Crystal record: NbMoPt2 (Pm)

NbMoPt2 was derived from WMoPt2 (Pm; itself made from MoPt by substitution) by replacing W by Nb.

VASP relaxed the cell in r2SCAN, with PBE PAW potentials (Nb_sv, Mo_sv, Pt), a 450 eV cutoff, Gaussian smearing of 0.1 eV. A copy was also relaxed with PBEsol (VASP) and the machine-learned potential PET-OMAD-S.

Computing times, on virtual CPUs of a shared server
Method | k-points | One run
r2SCAN (VASP) | 8×9×8 | 2.8 min on 8 CPUs
PBEsol (VASP) | 8×9×8 | 4.1 min on 2 CPUs
LAK (VASP) | 8×9×8 | 6.7 min on 4 CPUs
PET-OMAD-S | n/a | under 1 s on 1 CPU
One run is the wall time to compute the 8-atom cell from scratch, at fixed geometry with those k-points, plus any analysis of its bands, orbitals and charges, which differs between methods.

The density of states is a broadened average over interpolated bands, and can be 20% or more from the value at the Fermi level itself.

Monoclinic, Pm (No. 6), with a = 5.640 Å, b = 4.555 Å, c = 5.658 Å, β = 119.7°
Mo 1b (0.332, 1/2, 0.655), 1a (0.160, 0, 0.343)
Nb 1a (0.666, 0, 0.335), 1a (0.163, 0, 0.825)
Pt 1a (0.670, 0, 0.838), 1b (0.838, 1/2, 0.670), 1b (0.839, 1/2, 0.169), 1b (0.333, 1/2, 0.164)

Method | Formation energy (eV/atom) | Volume per atom (Å³) | Bulk modulus (GPa) | Density of states at E_F (states/eV per atom)
r2SCAN | −0.390 | 15.78 | n/a | 0.83
PBEsol | −0.389 | 15.45 | n/a | 0.87
PET-OMAD-S | −0.380 | 15.47 | 246 | n/a

It has no band gap in r2SCAN, and the states at the Fermi level are mainly Mo d, Pt d and Nb d.

At 0 K, PET-OMAD-S finds no imaginary vibration in a supercell of 64 atoms.